Relaxed structures: CsHgTlCl6

Films of CsHgTlCl6 with (11-20) faces were cut to different thicknesses. Each has the bulk's composition, and bare surfaces. The in-plane lattice was held at the bulk's, and all atoms relaxed.

The (11-20) surface of CsHgTlCl6 (P312), 3.4 Å film, relaxed in r2SCAN:
9
Lattice="7.8221 0 0 0 11.8911 0 0 0 15.6275" pbc="T T F"
Cl 4.231 0 5.994
Cl 1.67 9.105 7.414
Cl 2.015 3.146 7.472
Tl 3.911 1.625 7.814
Cs 0 5.974 7.814
Hg 3.911 9.518 7.814
Cl 5.807 3.146 8.156
Cl 6.152 9.105 8.213
Cl 3.591 0 9.633

The (11-20) surface of CsHgTlCl6 (P312), 3.4 Å film, relaxed in PBEsol:
9
Lattice="7.6463 0 0 0 11.8412 0 0 0 15.6275" pbc="T T F"
Cl 4.148 11.82 6.022
Cl 1.605 9.042 7.378
Cl 1.937 3.144 7.465
Tl 3.823 1.628 7.814
Cs 0 5.97 7.814
Hg 3.823 9.517 7.814
Cl 5.71 3.144 8.162
Cl 6.042 9.042 8.249
Cl 3.498 11.82 9.605

The (11-20) surface of CsHgTlCl6 (P312), 3.4 Å film, relaxed in HSE06:
9
Lattice="7.7777 0 0 0 11.971 0 0 0 15.6275" pbc="T T F"
Cl 4.231 0.038 6.008
Cl 1.675 9.138 7.334
Cl 2.014 3.169 7.438
Tl 3.889 1.648 7.814
Cs 0 5.99 7.814
Hg 3.889 9.57 7.814
Cl 5.763 3.169 8.189
Cl 6.103 9.138 8.293
Cl 3.547 0.038 9.62

The (11-20) surface of CsHgTlCl6 (P312), 13.7 Å film, relaxed in r2SCAN:
36
Lattice="7.8221 0 0 0 11.8911 0 0 0 25.8841" pbc="T T F"
Cl 3.103 3.812 6.147
Cl 3.304 7.783 6.753
Cl 2.418 0.057 7.232
Hg 4.573 9.631 7.305
Cl 5.98 11.477 7.308
Tl 3.551 2.124 7.853
Cs 0.608 5.58 8.046
Cl 5.668 2.768 8.91
Cl 6.645 8.286 9.309
Cl 1.96 2.755 9.744
Cl 3.422 6.125 10.121
Cl 3.43 9.758 10.074
Cs 0.231 11.578 10.192
Tl 5.011 8.25 11.299
Hg 4.005 4.24 11.433
Cl 6.02 6.283 12.457
Cl 4.844 2.339 12.555
Cl 6.08 10.12 12.688
Cl 1.742 4.174 13.196
Cl 2.978 8.284 13.329
Cl 1.803 0.338 13.427
Hg 3.817 10.186 14.451
Tl 2.811 2.305 14.585
Cs 7.592 5.632 15.692
Cl 4.4 0.18 15.763
Cl 4.392 3.812 15.81
Cl 5.862 8.7 16.14
Cl 1.177 2.34 16.575
Cl 2.154 8.714 16.974
Cs 7.214 11.526 17.838
Tl 4.271 8.07 18.031
Hg 3.249 3.685 18.58
Cl 1.842 5.531 18.576
Cl 5.404 6.003 18.652
Cl 4.518 1.837 19.131
Cl 4.719 9.758 19.737

The (11-20) surface of CsHgTlCl6 (P312), 13.7 Å film, relaxed in PBEsol:
36
Lattice="7.6463 0 0 0 11.8412 0 0 0 25.8841" pbc="T T F"
Cl 3.04 3.832 6.19
Cl 3.253 7.744 6.762
Cl 2.371 0.07 7.291
Hg 4.495 9.582 7.375
Cl 5.905 11.412 7.369
Tl 3.455 2.155 7.903
Cs 0.617 5.59 8.035
Cl 5.567 2.742 8.972
Cl 6.521 8.233 9.336
Cl 1.862 2.793 9.773
Cl 3.318 9.686 10.047
Cl 3.32 6.102 10.134
Cs 0.257 11.511 10.203
Tl 4.883 8.185 11.305
Hg 3.886 4.235 11.469
Cl 5.872 6.211 12.47
Cl 4.749 2.342 12.575
Cl 5.953 10.067 12.668
Cl 1.693 4.146 13.217
Cl 2.897 8.262 13.309
Cl 1.775 0.291 13.414
Hg 3.761 10.156 14.415
Tl 2.763 2.264 14.579
Cs 7.389 5.59 15.682
Cl 4.326 0.182 15.75
Cl 4.328 3.766 15.838
Cl 5.784 8.714 16.111
Cl 1.125 2.312 16.548
Cl 2.08 8.662 16.912
Cs 7.029 11.51 17.849
Tl 4.191 8.075 17.982
Hg 3.151 3.661 18.509
Cl 1.741 5.492 18.515
Cl 5.276 5.991 18.593
Cl 4.393 1.824 19.122
Cl 4.606 9.752 19.694
